Relaxed structures: Na3Bi

One point defect at a time was put into Na3Bi: Na vacancy (11-fold site); Bi vacancy. The perfect cell has 24 atoms. Its lattice was held, and the atoms relaxed.

Na3Bi (P63/mmc), relaxed in PBEsol+D3 (SIESTA):
{"group": "P6_3/mmc", "cell": {"a": 5.371, "c": 9.467}, "sites": [["Bi", "2c", "1/3", "2/3", 0.25], ["Na", "2b", 0, 0, 0.25], ["Na", "4f", "1/3", "2/3", 0.5814]]}

A neutral Na vacancy (11-fold site) in Na3Bi (P63/mmc), 24-atom cell, spin-polarized, relaxed in r2SCAN (VASP):
{"group": "P31m", "cell": {"a": 9.382, "c": 9.62}, "sites": [["Bi", "1a", 0, 0, 0.7404], ["Bi", "2b", "1/3", "2/3", 0.7563], ["Bi", "3c", 0, 0.355, 0.2584], ["Na", "1a", 0, 0, 0.3992], ["Na", "2b", "1/3", "2/3", 0.0866], ["Na", "2b", "1/3", "2/3", 0.4197], ["Na", "3c", 0, 0.3067, 0.932], ["Na", "3c", 0, 0.333, 0.5875], ["Na", "3c", 0, 0.6631, 0.7486], ["Na", "3c", 0, 0.691, 0.2242]]}

A neutral Na vacancy (11-fold site) in Na3Bi (P63/mmc), 24-atom cell, spin-polarized, relaxed in PBEsol (GPAW):
{"group": "P31m", "cell": {"a": 9.374, "c": 9.626}, "sites": [["Bi", "1a", 0, 0, 0.7407], ["Bi", "2b", "1/3", "2/3", 0.7569], ["Bi", "3c", 0, 0.3552, 0.2592], ["Na", "1a", 0, 0, 0.3993], ["Na", "2b", "1/3", "2/3", 0.0861], ["Na", "2b", "1/3", "2/3", 0.4214], ["Na", "3c", 0, 0.3045, 0.9326], ["Na", "3c", 0, 0.33, 0.5877], ["Na", "3c", 0, 0.6621, 0.7454], ["Na", "3c", 0, 0.6909, 0.2246]]}

A neutral Na vacancy (11-fold site) in Na3Bi (P63/mmc), 24-atom cell, spin-polarized, relaxed in PBEsol+D3 (SIESTA):
{"group": "P31m", "cell": {"a": 9.302, "c": 9.467}, "sites": [["Bi", "1a", 0, 0, 0.7476], ["Bi", "2b", "1/3", "2/3", 0.7591], ["Bi", "3c", 0, 0.3585, 0.2608], ["Na", "1a", 0, 0, 0.4047], ["Na", "2b", "1/3", "2/3", 0.0872], ["Na", "2b", "1/3", "2/3", 0.4244], ["Na", "3c", 0, 0.3043, 0.9337], ["Na", "3c", 0, 0.3291, 0.5881], ["Na", "3c", 0, 0.6612, 0.7401], ["Na", "3c", 0, 0.6963, 0.2184]]}

A neutral Bi vacancy in Na3Bi (P63/mmc), 24-atom cell, relaxed in r2SCAN (VASP):
{"group": "P-62m", "cell": {"a": 9.382, "c": 9.62}, "sites": [["Bi", "2c", "1/3", "2/3", 0], ["Bi", "3g", 0, 0.6653, 0.5], ["Na", "2e", 0, 0, 0.3231], ["Na", "3f", 0, 0.2811, 0], ["Na", "3g", 0, 0.3293, 0.5], ["Na", "4h", "1/3", "2/3", 0.3376], ["Na", "6i", 0, 0.6198, 0.1708]]}

A neutral Bi vacancy in Na3Bi (P63/mmc), 24-atom cell, relaxed in PBEsol+D3 (SIESTA):
{"group": "P-62m", "cell": {"a": 9.302, "c": 9.467}, "sites": [["Bi", "2c", "1/3", "2/3", 0], ["Bi", "3g", 0, 0.6664, 0.5], ["Na", "2e", 0, 0, 0.3181], ["Na", "3f", 0, 0.2697, 0], ["Na", "3g", 0, 0.3285, 0.5], ["Na", "4h", "1/3", "2/3", 0.337], ["Na", "6i", 0, 0.6171, 0.1717]]}
